Relaxed structures from a DFT study of P on B's site in BN (P63/mmc)

They can include metastable forms and reference structures, such as a clean host or a free molecule. Learned potentials proposed many of the starting structures, and made any amorphous part.

A periodic cell (B47N48P, charge +2), relaxed in r2SCAN+rVV10:
96
Lattice="3.7508 -6.4965 6.5286 -7.5016 0 6.5286 -5.001 -8.662 0" pbc="T T T"
P -4.99 -7.213 0.871
N -3.685 -7.98 1.329
B -3.73 -9.439 1.518
B -2.444 -7.208 1.511
N -2.496 -5.773 1.533
B -3.714 -5.013 1.522
N 0.001 -1.449 1.538
B -1.265 -0.771 1.524
B -1.234 -5.051 1.624
N -3.747 -3.601 1.648
N -1.247 -3.611 1.649
B 0.006 -2.902 1.63
B -2.493 -2.891 1.665
N -2.504 -1.449 1.651
N -6.249 -9.384 4.841
N -3.747 -9.385 4.84
B -6.248 -7.941 4.838
B -3.751 -7.938 4.835
N -7.502 -7.219 4.842
N -5 -7.218 4.819
N -2.499 -7.218 4.837
B -5 -5.775 4.838
B -2.502 -5.775 4.85
N -6.252 -5.052 4.841
N -3.75 -5.053 4.841
B -3.762 -12.265 4.944
N -4.998 -11.55 4.885
B -7.498 -10.107 4.862
B -5 -10.103 4.859
B -2.501 -10.096 4.879
N -8.753 -9.383 4.876
N -1.249 -9.385 4.868
B -8.742 -7.945 4.885
B -1.254 -7.938 4.856
N 0.001 -7.218 4.876
B -7.498 -5.777 4.858
B -0.011 -5.779 4.891
N -1.248 -5.053 4.865
B -6.248 -3.611 4.867
B -3.748 -3.611 4.858
B -1.252 -3.61 4.873
N -5 -2.886 4.865
N -2.498 -2.886 4.862
B -4.991 -1.451 4.894
N -2.497 -11.554 4.969
N 1.254 -5.053 4.974
B -1.251 -12.213 5.095
B 2.448 -5.805 5.091
N -2.56 -14.471 7.857
N -1.253 -12.194 7.864
B -3.806 -13.703 8.044
B -2.541 -11.502 8.043
N -3.756 -12.268 8.053
N -6.255 -12.271 8.199
B -7.505 -11.551 8.209
B -5.016 -11.541 8.151
N -9.993 -10.117 8.17
N -7.5 -10.109 8.198
N -5.005 -10.105 8.185
N -2.508 -10.09 8.167
B -8.74 -9.392 8.172
B -6.253 -9.381 8.197
B -3.765 -9.371 8.197
B -1.252 -9.374 8.186
N -8.741 -7.944 8.157
N -6.249 -7.94 8.211
N -3.752 -7.936 8.229
N -1.251 -7.939 8.215
B -7.488 -7.218 8.19
B -5.001 -7.217 8.222
B -2.504 -7.217 8.225
B -0.008 -7.221 8.19
N -7.498 -5.777 8.188
N -5.002 -5.775 8.238
N -2.503 -5.776 8.243
N -0.012 -5.776 8.175
B -6.248 -5.056 8.21
B -3.753 -5.057 8.23
B -1.265 -5.05 8.208
N -6.249 -3.612 8.202
N -3.75 -3.616 8.238
B -4.995 -2.902 8.207
N -5.003 -11.551 11.41
B -7.503 -10.096 11.413
B -5.002 -10.106 11.406
N -6.252 -9.384 11.397
N -3.751 -9.383 11.418
B -6.262 -7.945 11.417
N -6.258 -13.716 11.499
B -6.241 -12.267 11.468
N -7.504 -11.554 11.497
B -3.751 -7.953 11.474
N -4.999 -7.216 11.501
N -2.503 -7.215 11.507
B -7.452 -14.467 11.628
N -8.756 -13.716 12.07

A periodic cell (B47N48P), relaxed in r2SCAN+rVV10:
96
Lattice="3.7508 -6.4965 6.5286 -7.5016 0 6.5286 -5.001 -8.662 0" pbc="T T T"
P -4.996 -7.215 1.009
B 0.001 -2.889 1.644
B -3.729 -9.408 1.734
B -2.469 -7.226 1.747
N -2.5 -5.777 1.697
B -1.249 -5.054 1.656
N -1.25 -3.61 1.671
B -2.499 -2.888 1.736
N 0.002 -1.444 1.679
B -1.266 -0.741 1.748
N -6.303 -7.969 1.762
N -3.697 -7.972 1.771
N -5.002 -5.716 1.781
B -3.742 -5.029 1.767
N -3.749 -3.596 1.774
N -2.511 -1.452 1.76
B -3.748 -12.273 4.807
N -2.496 -11.554 4.778
N 1.256 -5.054 4.769
N -4.997 -11.551 4.886
B -7.502 -10.105 4.924
B -4.999 -10.107 4.914
B -2.498 -10.111 4.868
N -8.753 -9.383 4.897
N -6.25 -9.385 4.929
N -3.748 -9.387 4.915
N -1.249 -9.386 4.89
B -8.757 -7.939 4.87
B -6.251 -7.94 4.928
B -3.752 -7.941 4.928
B -1.249 -7.941 4.91
N -7.505 -7.219 4.914
N -5.001 -7.219 4.946
N -2.499 -7.219 4.928
N 0.002 -7.218 4.885
B -7.504 -5.775 4.91
B -5.001 -5.777 4.931
B -2.499 -5.775 4.929
B 0.006 -5.775 4.86
N -6.253 -5.052 4.924
N -3.75 -5.052 4.932
N -1.246 -5.054 4.909
B -6.253 -3.608 4.909
B -3.751 -3.608 4.93
B -1.248 -3.61 4.91
N -5.002 -2.884 4.915
N -2.499 -2.887 4.929
B -5.005 -1.44 4.87
N -6.251 -12.272 8.127
B -7.5 -11.552 8.117
N -7.496 -10.109 8.15
B -6.248 -9.384 8.147
N -6.246 -7.941 8.14
N -3.754 -7.935 8.133
B -5.001 -7.214 8.108
B -2.504 -7.216 8.138
N -7.502 -5.776 8.146
N -5.006 -5.774 8.076
N -2.505 -5.776 8.089
B -6.253 -5.053 8.11
B -3.754 -5.055 8.082
B -1.262 -5.053 8.147
N -6.251 -3.61 8.13
N -3.747 -3.613 8.088
B -4.994 -2.898 8.146
N -3.75 -12.271 8.197
B -5.002 -11.549 8.157
N -9.987 -10.122 8.233
N -5 -10.106 8.157
B -8.741 -9.39 8.213
B -3.757 -9.373 8.187
N -1.255 -7.938 8.202
B -7.489 -7.219 8.177
B -0.008 -7.22 8.243
N -0.02 -5.777 8.236
B -3.78 -13.719 8.257
B -2.511 -11.521 8.275
N -2.509 -10.087 8.269
B -1.253 -9.376 8.261
N -8.731 -7.946 8.253
N -8.751 -13.715 10.987
B -7.511 -14.431 11.195
B -8.752 -12.282 11.193
B -4.992 -5.77 11.185
N -6.257 -13.715 11.31
B -6.254 -12.272 11.341
N -7.505 -11.553 11.307
B -3.751 -7.938 11.337
N -4.999 -7.214 11.3
N -2.502 -7.213 11.308
N -5.004 -11.55 11.413
B -7.503 -10.11 11.389
B -5.002 -10.105 11.417
N -6.252 -9.384 11.418
N -3.752 -9.381 11.413
B -6.249 -7.938 11.384

A periodic cell (B47N48P, charge -2), relaxed in r2SCAN+rVV10:
96
Lattice="3.7508 -6.4965 6.5286 -7.5016 0 6.5286 -5.001 -8.662 0" pbc="T T T"
N -6.302 -7.954 1.492
N -3.691 -7.968 1.529
N -5.009 -5.733 1.488
B -3.76 -5.04 1.514
N -3.753 -3.598 1.518
B -2.506 -2.884 1.54
N -2.51 -1.447 1.504
B -1.264 -0.721 1.529
B -3.746 -9.391 1.587
B -2.487 -7.214 1.577
N -2.503 -5.763 1.575
B -1.262 -5.048 1.608
N -1.256 -3.606 1.586
B -0.008 -2.88 1.604
N -0.009 -1.449 1.58
P -4.973 -7.274 2.38
B -3.753 -12.272 4.897
N -5.003 -11.55 4.916
N -2.504 -11.547 4.895
B -7.495 -10.105 4.922
B -2.509 -10.103 4.946
N -8.749 -9.379 4.88
N -1.255 -9.381 4.915
B -8.739 -7.937 4.88
B -1.262 -7.937 4.922
N -7.486 -7.217 4.917
N -0.007 -7.217 4.88
B -7.492 -5.777 4.91
B -2.509 -5.773 4.946
B -0.004 -5.773 4.875
N -6.244 -5.054 4.942
N -1.254 -5.052 4.888
N 1.247 -5.052 4.872
B -6.248 -3.618 4.899
B -3.75 -3.615 4.918
B -1.255 -3.608 4.895
N -5.001 -2.883 4.891
N -2.501 -2.886 4.895
B -4.999 -1.443 4.873
B -5.006 -10.106 4.986
N -6.252 -9.39 5.011
N -3.755 -9.383 5.031
B -6.222 -7.941 5.037
N -2.512 -7.218 4.987
B -4.993 -5.802 5.019
N -3.75 -5.048 4.987
B -3.771 -7.936 5.109
N -5.002 -7.216 5.321
B -3.77 -13.713 8.02
B -2.5 -11.526 8.029
N -6.252 -12.275 8.134
N -3.752 -12.262 8.066
B -4.995 -11.55 8.124
N -9.994 -10.122 8.121
N -2.508 -10.083 8.087
B -8.748 -9.386 8.139
B -1.255 -9.373 8.089
N -8.733 -7.947 8.135
N -1.257 -7.933 8.113
B -0.009 -7.214 8.068
N -0.023 -5.776 8.05
B -1.26 -5.058 8.115
B -5.001 -2.894 8.15
B -7.501 -11.554 8.151
N -7.498 -10.113 8.16
N -4.999 -10.105 8.163
B -6.249 -9.386 8.177
B -3.75 -9.372 8.152
N -6.247 -7.946 8.209
N -3.756 -7.933 8.198
B -7.494 -7.222 8.178
B -5.005 -7.212 8.194
B -2.504 -7.219 8.159
N -7.505 -5.778 8.183
N -5.004 -5.77 8.209
N -2.509 -5.777 8.159
B -6.258 -5.053 8.188
B -3.756 -5.055 8.174
N -6.255 -3.614 8.165
N -3.75 -3.613 8.156
B -7.501 -14.433 11.401
N -8.752 -13.71 11.38
N -6.247 -13.712 11.395
B -8.755 -12.27 11.41
B -6.249 -12.27 11.402
N -7.502 -11.545 11.397
N -4.998 -11.548 11.408
B -7.506 -10.102 11.413
B -4.999 -10.105 11.404
N -6.253 -9.38 11.399
N -3.75 -9.382 11.404
B -6.256 -7.936 11.401
B -3.75 -7.939 11.402
N -5.003 -7.215 11.395
N -2.501 -7.214 11.397
B -5.001 -5.77 11.402

A periodic cell (B47N48P, charge -1, atomic moments summing to 0.4 μB), relaxed in r2SCAN+rVV10:
96
Lattice="3.7508 -6.4965 6.5286 -7.5016 0 6.5286 -5.001 -8.662 0" pbc="T T T"
N -6.301 -7.955 1.489
N -3.692 -7.972 1.507
N -5.01 -5.729 1.493
B -3.756 -5.036 1.514
N -3.752 -3.598 1.505
B -2.505 -2.884 1.528
N -2.51 -1.448 1.493
B -1.266 -0.725 1.511
B -3.742 -9.399 1.551
B -2.481 -7.217 1.557
N -2.503 -5.765 1.577
B -1.257 -5.05 1.611
N -1.256 -3.607 1.585
B -0.006 -2.885 1.603
N -0.009 -1.448 1.571
P -4.973 -7.249 2.324
B -3.752 -12.27 4.887
N -5.003 -11.548 4.909
N -2.503 -11.546 4.883
B -7.498 -10.104 4.92
B -2.507 -10.102 4.931
N -8.75 -9.381 4.885
N -1.253 -9.381 4.903
B -8.743 -7.938 4.896
B -1.259 -7.938 4.92
N -0.005 -7.217 4.875
B -7.496 -5.777 4.938
B -0.003 -5.773 4.877
N -1.254 -5.052 4.896
N 1.247 -5.051 4.866
B -6.249 -3.617 4.905
B -3.751 -3.614 4.919
B -1.253 -3.608 4.895
N -5.001 -2.887 4.891
N -2.501 -2.887 4.893
B -5 -1.444 4.871
B -5.004 -10.104 4.978
N -6.251 -9.385 5.008
N -3.754 -9.38 5.018
N -7.491 -7.219 4.96
N -2.508 -7.218 5.002
B -2.506 -5.774 4.963
N -6.245 -5.057 4.97
N -3.751 -5.052 4.999
B -6.233 -7.938 5.08
B -3.765 -7.935 5.117
B -4.996 -5.794 5.073
N -5.002 -7.219 5.327
B -3.776 -13.716 8.027
B -2.506 -11.524 8.04
N -0.024 -5.776 8.049
N -6.253 -12.272 8.143
N -3.753 -12.266 8.088
B -4.999 -11.549 8.137
N -9.993 -10.121 8.096
N -2.509 -10.084 8.081
B -8.747 -9.387 8.126
B -1.255 -9.375 8.077
N -8.734 -7.945 8.116
N -1.257 -7.935 8.108
B -0.009 -7.216 8.06
B -1.262 -5.055 8.12
B -4.999 -2.894 8.146
B -7.502 -11.552 8.158
N -7.498 -10.11 8.163
N -5.001 -10.105 8.172
B -6.25 -9.384 8.186
B -3.753 -9.374 8.156
N -6.247 -7.942 8.217
N -3.753 -7.934 8.206
B -7.494 -7.22 8.177
B -5.002 -7.215 8.211
B -2.504 -7.217 8.163
N -7.503 -5.776 8.187
N -5.005 -5.772 8.223
N -2.51 -5.775 8.167
B -6.256 -5.052 8.197
B -3.757 -5.054 8.189
N -6.253 -3.611 8.167
N -3.75 -3.613 8.165
B -7.501 -14.434 11.394
N -8.752 -13.712 11.374
N -6.247 -13.714 11.393
B -8.754 -12.27 11.4
B -6.249 -12.271 11.399
N -7.501 -11.547 11.39
N -4.998 -11.549 11.412
B -7.504 -10.104 11.402
B -4.999 -10.106 11.4
N -6.252 -9.382 11.39
N -3.749 -9.385 11.4
B -6.254 -7.937 11.392
B -3.75 -7.94 11.392
N -5.002 -7.216 11.388
N -2.5 -7.217 11.39
B -5.001 -5.771 11.395

A periodic cell (B47N48P, charge +1, atomic moments summing to 0.6 μB), relaxed in r2SCAN+rVV10:
96
Lattice="3.7508 -6.4965 6.5286 -7.5016 0 6.5286 -5.001 -8.662 0" pbc="T T T"
P -5.004 -7.223 1.118
N -3.683 -7.98 1.647
N -2.495 -5.774 1.638
N -5.002 -5.699 1.641
B -1.236 -5.051 1.639
B 0.005 -2.9 1.642
N 0.002 -1.448 1.649
B -3.726 -9.436 1.666
N -6.317 -7.977 1.667
B -2.443 -7.213 1.661
B -3.718 -5.014 1.671
N -3.748 -3.596 1.71
N -1.248 -3.611 1.659
B -2.496 -2.891 1.702
N -2.511 -1.454 1.723
B -1.268 -0.769 1.69
B -3.751 -12.271 4.842
N -2.499 -11.55 4.829
N 1.252 -5.054 4.831
N -4.999 -11.55 4.886
B -7.501 -10.107 4.91
B -5 -10.107 4.899
B -2.5 -10.105 4.873
N -8.751 -9.384 4.896
N -6.25 -9.385 4.903
N -3.749 -9.384 4.892
N -1.25 -9.384 4.889
B -8.751 -7.941 4.878
B -6.25 -7.941 4.907
B -3.751 -7.94 4.907
B -1.251 -7.94 4.901
N -7.501 -7.219 4.893
N -5.001 -7.218 4.903
N -2.5 -7.218 4.904
N 0 -7.218 4.892
B -7.502 -5.775 4.896
B -5.001 -5.775 4.909
B -2.5 -5.774 4.911
B -0.001 -5.776 4.877
N -6.252 -5.053 4.898
N -3.751 -5.053 4.907
N -1.249 -5.054 4.903
B -6.252 -3.609 4.899
B -3.75 -3.609 4.914
B -1.249 -3.61 4.903
N -5.001 -2.887 4.904
N -2.499 -2.888 4.913
B -4.999 -1.445 4.882
B -5 -7.214 8.143
N -5.003 -5.774 8.132
N -2.508 -5.776 8.15
B -6.248 -5.055 8.142
B -3.754 -5.056 8.137
N -3.747 -3.615 8.143
B -3.807 -13.707 8.203
N -6.254 -12.271 8.155
N -3.756 -12.268 8.164
B -7.502 -11.551 8.15
B -5.014 -11.541 8.159
B -2.535 -11.505 8.192
N -9.987 -10.124 8.204
N -7.497 -10.108 8.161
N -5.002 -10.103 8.16
N -2.51 -10.086 8.216
B -8.737 -9.392 8.19
B -6.25 -9.382 8.158
B -3.762 -9.368 8.18
B -1.253 -9.372 8.221
N -8.729 -7.945 8.205
N -6.244 -7.94 8.154
N -3.754 -7.934 8.158
N -1.255 -7.938 8.202
B -7.482 -7.217 8.171
B -2.506 -7.215 8.168
B -0.012 -7.221 8.227
N -7.498 -5.776 8.154
N -0.022 -5.776 8.222
B -1.269 -5.05 8.174
N -6.249 -3.612 8.152
B -4.992 -2.904 8.165
N -8.751 -13.715 11.22
B -7.498 -14.44 11.296
B -8.751 -12.267 11.292
B -5.005 -5.778 11.293
N -6.252 -13.716 11.364
B -6.25 -12.271 11.373
N -7.502 -11.55 11.361
N -5.002 -11.549 11.413
B -7.502 -10.104 11.402
B -5.002 -10.105 11.417
N -6.252 -9.383 11.422
N -3.751 -9.383 11.416
B -6.253 -7.941 11.404
B -3.751 -7.941 11.376
N -5.001 -7.217 11.364
N -2.5 -7.217 11.365

A periodic cell (B99N100P, charge +2), relaxed in r2SCAN+rVV10:
200
Lattice="12.5026 0 0 6.2513 10.8276 0 0 0 13.0573" pbc="T T T"
P 12.505 1.443 0.869
N 1.317 0.683 1.345
N 11.19 0.684 1.348
N 12.504 2.962 1.345
B 2.559 1.456 1.529
B 9.947 1.455 1.532
N 2.508 2.89 1.548
N 9.999 2.889 1.548
B 11.214 3.652 1.53
B 13.793 3.652 1.531
N 6.252 9.377 1.549
B 7.521 10.049 1.529
B 17.487 10.05 1.533
N 3.764 0.721 1.641
N 8.742 0.72 1.648
B 3.769 3.618 1.634
B 8.738 3.618 1.635
N 11.249 5.064 1.643
N 13.759 5.063 1.644
B 6.253 7.921 1.636
N 8.761 9.374 1.642
N 16.248 9.374 1.647
N 6.253 0.722 1.678
B 5.015 1.448 1.671
B 7.491 1.449 1.675
N 5.005 2.888 1.655
N 7.501 2.889 1.657
B 6.253 3.614 1.663
N 3.754 5.054 1.656
N 6.252 5.053 1.655
N 8.751 5.054 1.657
B 5.006 5.773 1.663
B 7.499 5.772 1.664
B 9.993 5.782 1.673
B 12.504 5.786 1.657
B 15.014 5.783 1.672
N 5.003 7.216 1.657
N 7.504 7.215 1.658
N 10.004 7.218 1.68
N 12.504 7.22 1.668
N 15.004 7.218 1.679
B 8.756 7.926 1.674
B 11.254 7.94 1.675
B 13.753 7.94 1.676
B 16.252 7.926 1.674
N 11.255 9.383 1.666
N 13.753 9.383 1.669
B 10.014 10.1 1.653
B 12.504 10.105 1.675
B 14.994 10.099 1.66
N 12.503 1.443 4.828
B 1.252 0.722 4.852
B 3.753 0.721 4.885
B 6.252 0.721 4.906
B 8.752 0.722 4.887
B 11.253 0.722 4.854
N 2.501 1.444 4.853
N 5.002 1.443 4.894
N 7.502 1.443 4.895
N 10.003 1.444 4.855
B 2.502 2.888 4.871
B 5.002 2.887 4.9
B 7.502 2.887 4.901
B 10.002 2.888 4.872
B 12.504 2.888 4.853
N 3.751 3.609 4.886
N 6.252 3.609 4.902
N 8.753 3.609 4.887
N 11.253 3.609 4.854
N 13.753 3.609 4.853
B 3.752 5.053 4.901
B 6.252 5.053 4.908
B 8.753 5.053 4.901
B 11.253 5.054 4.886
B 13.754 5.054 4.886
N 5.002 5.775 4.903
N 7.502 5.775 4.902
N 10.003 5.775 4.895
N 12.503 5.774 4.887
N 15.003 5.775 4.895
B 5.001 7.218 4.901
B 7.503 7.218 4.901
B 10.003 7.219 4.905
B 12.503 7.219 4.907
B 15.003 7.219 4.906
N 6.252 7.94 4.887
N 8.753 7.941 4.894
N 11.253 7.94 4.905
N 13.753 7.94 4.905
N 16.254 7.941 4.895
B 6.252 9.383 4.872
B 8.754 9.383 4.886
B 11.254 9.384 4.907
B 13.753 9.384 4.908
B 16.253 9.383 4.887
N 7.502 10.106 4.853
N 10.003 10.106 4.887
N 12.503 10.106 4.905
N 15.004 10.106 4.889
N 17.504 10.106 4.854
N 1.249 0.719 8.206
N 3.749 0.72 8.179
N 6.25 0.72 8.166
N 8.751 0.72 8.179
N 11.251 0.72 8.206
B 2.501 1.441 8.185
B 5 1.442 8.166
B 7.499 1.442 8.166
B 9.999 1.441 8.185
B 12.501 1.441 8.195
N 2.499 2.885 8.191
N 5 2.885 8.171
N 7.5 2.885 8.171
N 10.001 2.885 8.191
N 12.501 2.885 8.206
B 3.751 3.607 8.171
B 6.25 3.607 8.164
B 8.749 3.607 8.171
B 11.25 3.608 8.186
B 13.752 3.608 8.185
N 3.75 5.05 8.17
N 6.25 5.05 8.168
N 8.75 5.05 8.17
N 11.251 5.05 8.179
N 13.752 5.05 8.179
B 5 5.772 8.164
B 7.5 5.772 8.164
B 10 5.772 8.166
B 12.501 5.773 8.169
B 15.002 5.772 8.166
N 5 7.216 8.17
N 7.5 7.216 8.17
N 10.001 7.216 8.166
N 12.501 7.216 8.165
N 15.002 7.216 8.165
B 6.25 7.936 8.171
B 8.75 7.937 8.166
B 11.251 7.938 8.161
B 13.752 7.938 8.161
B 16.252 7.937 8.166
N 6.25 9.382 8.19
N 8.75 9.382 8.178
N 11.251 9.382 8.165
N 13.752 9.382 8.165
N 16.253 9.382 8.178
B 7.501 10.102 8.185
B 10.001 10.103 8.169
B 12.501 10.103 8.161
B 15.001 10.103 8.169
B 17.502 10.102 8.185
B 3.762 0.715 11.424
B 6.25 0.719 11.411
B 8.739 0.715 11.426
N 5 1.443 11.417
N 7.501 1.443 11.418
B 5.003 2.887 11.421
B 7.498 2.887 11.422
N 3.746 3.607 11.436
N 6.25 3.608 11.428
N 8.754 3.607 11.438
B 3.75 5.056 11.42
B 6.25 5.053 11.425
B 8.75 5.056 11.421
B 11.251 5.067 11.424
B 13.753 5.067 11.423
N 4.999 5.775 11.428
N 7.501 5.775 11.428
N 10.001 5.774 11.415
N 12.501 5.775 11.423
N 15.002 5.775 11.416
B 4.998 7.217 11.422
B 7.503 7.216 11.421
B 10.004 7.22 11.409
B 12.501 7.224 11.414
B 14.999 7.22 11.41
N 6.25 7.944 11.438
N 8.751 7.941 11.416
N 11.251 7.94 11.419
N 13.752 7.94 11.42
N 16.252 7.941 11.418
B 8.763 9.377 11.425
B 11.256 9.381 11.414
B 13.747 9.381 11.415
B 16.241 9.377 11.425
N 10.002 10.105 11.425
N 12.501 10.106 11.42
N 15.001 10.105 11.425
N 2.495 1.442 11.5
N 10.005 1.442 11.502
B 2.508 2.893 11.475
B 9.992 2.893 11.478
N 11.255 3.607 11.503
N 13.748 3.607 11.5
B 6.25 9.374 11.478
N 7.5 10.11 11.503
N 17.503 10.11 11.502
B 1.302 0.692 11.629
B 11.198 0.691 11.63
B 12.502 2.949 11.628
N 12.501 1.444 12.067

A periodic cell (B99N100P), relaxed in r2SCAN+rVV10:
200
Lattice="12.5026 0 0 6.2513 10.8276 0 0 0 13.0573" pbc="T T T"
P 12.502 1.446 0.989
N 7.5 2.889 1.646
B 6.251 3.611 1.634
N 6.251 5.053 1.621
N 8.75 5.054 1.648
B 5.002 5.774 1.637
B 7.5 5.774 1.633
N 7.501 7.217 1.646
N 3.767 0.719 1.737
N 6.251 0.721 1.667
N 8.734 0.719 1.738
B 2.528 1.44 1.741
B 5.008 1.445 1.682
B 7.493 1.446 1.681
B 9.973 1.44 1.738
N 2.501 2.888 1.682
N 5.002 2.889 1.65
N 10.001 2.888 1.676
B 3.752 3.611 1.657
B 8.749 3.611 1.651
B 11.241 3.636 1.742
B 13.762 3.636 1.746
N 3.752 5.054 1.654
N 11.246 5.07 1.742
N 13.758 5.07 1.746
B 9.996 5.781 1.684
B 12.502 5.784 1.724
B 15.008 5.781 1.689
N 5.001 7.217 1.65
N 10.002 7.219 1.67
N 12.502 7.222 1.68
N 15.002 7.219 1.675
B 6.251 7.938 1.651
B 8.754 7.933 1.68
B 11.252 7.941 1.673
B 13.752 7.941 1.677
B 16.25 7.933 1.685
N 6.251 9.383 1.673
N 8.763 9.371 1.734
N 11.255 9.383 1.673
N 13.749 9.383 1.676
N 16.242 9.371 1.739
B 7.518 10.084 1.736
B 10.009 10.102 1.716
B 12.502 10.105 1.671
B 14.995 10.102 1.719
B 17.485 10.084 1.737
N 1.302 0.692 1.754
N 11.2 0.692 1.753
N 12.502 2.948 1.761
B 1.248 0.723 4.904
B 3.75 0.722 4.911
B 6.251 0.722 4.912
B 8.752 0.722 4.91
B 11.254 0.723 4.904
N 2.5 1.444 4.907
N 5.001 1.444 4.91
N 7.501 1.444 4.909
N 10.001 1.444 4.906
N 12.502 1.443 4.914
B 2.5 2.887 4.909
B 5.001 2.887 4.907
B 7.501 2.887 4.906
B 10.002 2.887 4.908
B 12.502 2.885 4.905
N 3.75 3.609 4.906
N 6.251 3.609 4.903
N 8.751 3.609 4.904
N 11.251 3.609 4.907
N 13.753 3.609 4.908
B 3.751 5.053 4.908
B 6.251 5.053 4.902
B 8.751 5.053 4.906
B 11.252 5.052 4.912
B 13.752 5.052 4.913
N 5.001 5.774 4.904
N 7.501 5.774 4.902
N 10.001 5.774 4.91
N 12.502 5.774 4.915
N 15.003 5.774 4.913
B 5.001 7.218 4.906
B 7.501 7.218 4.906
B 10.001 7.218 4.912
B 12.502 7.218 4.915
B 15.003 7.218 4.914
N 6.251 7.939 4.904
N 8.751 7.94 4.909
N 11.252 7.94 4.913
N 13.752 7.94 4.915
N 16.253 7.94 4.911
B 6.251 9.384 4.907
B 8.751 9.384 4.91
B 11.252 9.384 4.914
B 13.752 9.384 4.915
B 16.254 9.384 4.911
N 7.501 10.105 4.906
N 10.001 10.105 4.913
N 12.502 10.105 4.913
N 15.003 10.105 4.913
N 17.503 10.105 4.905
N 1.25 0.721 8.064
N 3.749 0.722 8.12
N 6.25 0.722 8.146
N 8.75 0.721 8.118
N 11.25 0.721 8.064
B 2.498 1.443 8.095
B 4.999 1.443 8.138
B 7.5 1.443 8.137
B 10.001 1.443 8.092
B 12.501 1.443 8.068
N 2.499 2.887 8.104
N 5 2.887 8.143
N 7.5 2.887 8.142
N 10.001 2.887 8.102
N 12.501 2.888 8.065
B 3.749 3.608 8.132
B 6.25 3.609 8.148
B 8.751 3.609 8.13
B 11.252 3.609 8.095
B 13.751 3.609 8.093
N 3.749 5.052 8.143
N 8.75 5.053 8.142
N 11.251 5.053 8.119
N 13.751 5.053 8.12
B 4.999 5.774 8.148
B 7.5 5.774 8.148
B 10.001 5.774 8.137
B 12.501 5.774 8.129
B 15.001 5.774 8.138
N 5 7.218 8.141
N 7.5 7.218 8.141
N 10.001 7.218 8.147
N 12.501 7.218 8.147
N 15.002 7.218 8.146
B 6.25 7.941 8.13
B 8.75 7.94 8.137
B 11.251 7.94 8.148
B 13.752 7.94 8.147
B 16.252 7.94 8.137
N 6.25 9.384 8.102
N 8.751 9.383 8.119
N 11.251 9.384 8.147
N 13.751 9.384 8.146
N 16.252 9.383 8.119
B 7.5 10.106 8.094
B 10.001 10.105 8.129
B 12.501 10.105 8.148
B 15.002 10.105 8.128
B 17.502 10.106 8.092
N 6.25 5.053 8.151
N 12.503 1.444 10.964
B 1.242 0.727 11.162
B 11.261 0.727 11.16
B 12.503 2.878 11.162
N 2.495 1.443 11.278
N 10.007 1.443 11.276
B 2.498 2.886 11.31
B 10.004 2.886 11.308
N 11.255 3.605 11.276
N 13.75 3.605 11.279
B 6.251 9.387 11.308
N 7.5 10.111 11.276
N 17.505 10.111 11.277
B 3.746 0.723 11.367
B 6.251 0.723 11.426
B 8.757 0.723 11.365
N 4.998 1.443 11.415
N 7.504 1.443 11.414
B 5 2.887 11.412
B 7.503 2.887 11.41
N 3.748 3.608 11.391
N 6.251 3.609 11.427
N 8.754 3.608 11.388
B 11.254 5.048 11.366
B 13.751 5.048 11.367
B 3.75 5.052 11.412
B 6.251 5.053 11.426
B 8.753 5.052 11.411
N 5 5.775 11.428
N 7.502 5.775 11.427
N 10.004 5.773 11.415
N 12.502 5.773 11.393
N 15.001 5.773 11.417
B 5.001 7.22 11.411
B 7.501 7.22 11.411
B 10.002 7.218 11.427
B 12.503 7.217 11.426
B 15.004 7.218 11.427
N 6.251 7.943 11.388
N 8.751 7.943 11.416
N 11.252 7.94 11.435
N 13.753 7.94 11.435
N 16.254 7.943 11.415
B 8.748 9.388 11.367
B 11.251 9.385 11.426
B 13.754 9.385 11.426
B 16.257 9.388 11.366
N 10 10.107 11.393
N 12.502 10.106 11.435
N 15.005 10.107 11.392
